WSiO4 (I41md)

This crystal was modelled from SiO2 (P42/mnm) by replacing 50% of the Si by Ge in an ordered pattern, then replacing Ge by W.

How was it computed?
Our DFT code relaxed the cell in PBEsol, with our DFT code's soft PAW datasets, plane waves to 420 eV, Gaussian smearing of 0.1 eV. That geometry also served for r2SCAN+rVV10 (VASP). A copy was also relaxed with the machine-learned potential MACE-MPA-0.

Computing times, on virtual CPUs of a shared Intel Xeon (Granite Rapids) server
Method | k-points | One run
PBEsol (our DFT code) | 7×7×7 | 54 s on 1 CPU
r2SCAN+rVV10 (VASP) | 7×7×7 | not given
HSE06+D3(BJ)-ATM (our DFT code) | 4×4×4 | 3 min on 1 CPU
MACE-MPA-0 | n/a | under 1 s on 1 CPU
One run is the wall time to compute the 12-atom cell from scratch, at fixed geometry with those k-points, plus any analysis of its bands, orbitals and charges, which differs between methods.

Spin-orbit coupling is left out of the properties listed below, though the crystal holds W.

Where are the atoms?
The crystal is tetragonal, I41md (No. 109), with a = 6.117 Å, c = 6.025 Å. Its sites are O 8b (0, 0.192, 0.034), 8b (0.304, 0, 0.222); W 4a (0, 0, 0.739); Si 4a (0, 0, 0.249).

What is known of its stability?
At 0 K, PBEsol finds a vibration that is very soft or unstable.

What does the calculation predict?
Property | Method and value
Band gap (eV) | PBEsol gives 0.26, r2SCAN+rVV10 gives 0.64
Formation energy (eV/atom) | PBEsol gives −2.176
Volume per atom (Å³) | PBEsol gives 9.39, MACE-MPA-0 gives 10.17
Bulk modulus (GPa) | MACE-MPA-0 gives 211
Highest phonon at Γ (cm⁻¹) | PBEsol gives 910, MACE-MPA-0 gives 821